Crystal record: Hf4Si2CN (P-3m1)

Hf4Si2CN was derived from Ti4Si2CN (P-3m1) by replacing Ti by Hf.

The geometry is from r2SCAN (our DFT code, 500 eV cutoff) under symmetry constraints. Values from PBEsol (our DFT code) follow a separate relaxation.

Computing times, on virtual CPUs of a shared AMD EPYC server
Method | k-points | One run
r2SCAN (our DFT code) | 14×14×3 | 53 s on 1 CPU
PBEsol (our DFT code) | 14×14×3 | 30 s on 1 CPU
r2SCAN+SOC (our DFT code) | 14×14×3 | 78 s on 2 CPUs
r2SCAN-L (VASP) | 14×14×3 | not given
HSE06 (our DFT code) | 11×11×3 | 29 s on 8 CPUs
One run is the wall time to compute the 8-atom cell from scratch, at fixed geometry with those k-points, plus any analysis of its bands, orbitals and charges, which differs between methods.

The formation energy's elemental references include diamond-cubic C. The resistivity is only the part that phonons cause in a perfect, ordered crystal, by the Boltzmann equation with harmonic phonons and no thermal expansion. In tests, half of 74 compounds measured 1.1 to 2 times r2SCAN's value, or 1.2 to 2.1 times PBEsol's, in part from their defects. A quarter measured more, carbides often several times as much, and a few about a third less than was computed. Spin-orbit coupling is left out, and can matter with Hf: in tests with Ta, W, Re, Ir and Pt, leaving it out put the resistivity 4 to 36% low. The mean over directions is the inverse of the mean conductivity, and is near a polycrystal's value.

Method | Formation energy (eV/atom) | Volume per atom (Å³) | Resistivity from phonons at 300 K (mean over directions), in μΩ cm | Bulk modulus (GPa)
r2SCAN | −1.023 | 15.10 | 23.3 | n/a
PBEsol | −1.046 | 14.82 | 18.2 | 182

It has no band gap in r2SCAN, and the states at the Fermi level are mainly Hf d. It has none in HSE06 either.

At 0 K, r2SCAN finds no imaginary vibration in a supercell of 400 atoms, though the machine-learned potential PET-MAD-S 1.6 finds it unstable, with imaginary vibration in a supercell of 32 atoms (down to 137i cm⁻¹).

data_Hf4Si2CN
_symmetry_space_group_name_H-M 'P-3m1'
_symmetry_Int_Tables_number 164
_cell_length_a 3.238
_cell_length_b 3.238
_cell_length_c 13.304
_cell_angle_alpha 90
_cell_angle_beta 90
_cell_angle_gamma 120
loop_
_atom_site_label
_atom_site_fract_x
_atom_site_fract_y
_atom_site_fract_z
C1 0 0 0
N1 0 0 0.5
Si1 0.6667 0.3333 0.2514
Hf1 0.3333 0.6667 0.0963
Hf2 0.3333 0.6667 0.4051